Cs2TaNbO6 (P4/mmm)

Cs2TaNbO6 was built from K2TaNbO6 (P4/mmm; itself made from KNbO3 by substitution) by replacing K by Cs.

Method
We optimised the atoms and lattice with plane-wave PBEsol in VASP, keeping the symmetry. We then ran the hybrid HSE06 (our DFT code) on the result. For comparison we relaxed it with the machine-learned potential MACE-MPA-0+D3(BJ).

Computing times, on virtual CPUs of a shared Intel Xeon (Granite Rapids) server
Method | k-points | One run
PBEsol (VASP) | 6×6×3 | not given
r2SCAN (our DFT code) | 6×6×3 | 16 s on 1 CPU
HSE06 (our DFT code) | 3×3×2 | 45 s on 1 CPU
MACE-MPA-0+D3(BJ) | n/a | under 1 s on 1 CPU
One run is the wall time to compute the 10-atom cell from scratch, at fixed geometry with those k-points, plus any analysis of its bands, orbitals and charges, which differs between methods.

A machine-learned potential finds that this structure, once disturbed, distorts and gains at least 128 meV per atom.

Structure
data_Cs2TaNbO6
_symmetry_space_group_name_H-M 'P4/mmm'
_symmetry_Int_Tables_number 123
_cell_length_a 4.098
_cell_length_b 4.098
_cell_length_c 8.197
_cell_angle_alpha 90
_cell_angle_beta 90
_cell_angle_gamma 90
loop_
_atom_site_label
_atom_site_fract_x
_atom_site_fract_y
_atom_site_fract_z
O1 0 0.5 0
O2 0.5 0.5 0.2499
O3 0 0.5 0.5
Cs1 0 0 0.2509
Nb1 0.5 0.5 0.5
Ta1 0.5 0.5 0

Ta has 6 O at 2.05 Å; Nb has 6 O at 2.05 Å.

Properties
Band gap (eV): PBEsol gives 1.34, HSE06 gives 2.47
Formation energy (eV/atom): PBEsol gives −2.462, MACE-MPA-0+D3(BJ) gives −2.507
Volume per atom (Å³): PBEsol gives 13.77, MACE-MPA-0+D3(BJ) gives 14.21
Bulk modulus (GPa): PBEsol gives 187, MACE-MPA-0+D3(BJ) gives 170
Mean electronic permittivity: PBEsol gives 7.05

In PBEsol the gap is direct; the valence edge is mainly O p; the conduction edge is mainly Nb d.

Stability
At 0 K, PBEsol finds it unstable, with imaginary vibration at the zone centre (down to 341i cm⁻¹).